Relaxed structures: V5Se4

In V5Se4, one V atom in 15 (12-fold site) was replaced by Si or Lu. All runs used one cell of 27 atoms, in which the atoms and the lattice relaxed.

Si substituting for V (12-fold site) in V5Se4 (I4/m), 1 in 15, relaxed in r2SCAN:
{"group": "I4/m", "cell": {"a": 9.4, "c": 10.316}, "sites": [["Se", "8h", 0.0845, 0.3081, 0], ["Se", "16i", 0.0733, 0.2596, 0.3227], ["Si", "2a", 0, 0, 0], ["V", "4e", 0, 0, 0.2848], ["V", "8h", 0.0862, 0.8394, 0.5], ["V", "16i", 0.106, 0.8145, 0.1346]]}

Si substituting for V (12-fold site) in V5Se4 (I4/m), 1 in 15, relaxed in PBEsol:
{"group": "I4/m", "cell": {"a": 9.196, "c": 9.915}, "sites": [["Se", "8h", 0.0692, 0.3127, 0], ["Se", "16i", 0.0633, 0.2663, 0.324], ["Si", "2a", 0, 0, 0], ["V", "4e", 0, 0, 0.2902], ["V", "8h", 0.1076, 0.8255, 0.5], ["V", "16i", 0.1241, 0.8071, 0.1408]]}

Lu substituting for V (12-fold site) in V5Se4 (I4/m), 1 in 15, relaxed in r2SCAN:
{"group": "I4/m", "cell": {"a": 9.414, "c": 9.985}, "sites": [["Lu", "2a", 0, 0, 0], ["Se", "8h", 0.0657, 0.2797, 0], ["Se", "16i", 0.0616, 0.276, 0.3327], ["V", "4e", 0, 0, 0.3351], ["V", "8h", 0.1176, 0.8114, 0.5], ["V", "16i", 0.1261, 0.8007, 0.1737]]}

Lu substituting for V (12-fold site) in V5Se4 (I4/m), 1 in 15, relaxed in PBEsol:
{"group": "I4/m", "cell": {"a": 9.326, "c": 9.778}, "sites": [["Lu", "2a", 0, 0, 0], ["Se", "8h", 0.0611, 0.2837, 0], ["Se", "16i", 0.059, 0.2762, 0.3327], ["V", "4e", 0, 0, 0.3351], ["V", "8h", 0.1206, 0.8079, 0.5], ["V", "16i", 0.1277, 0.7997, 0.1707]]}
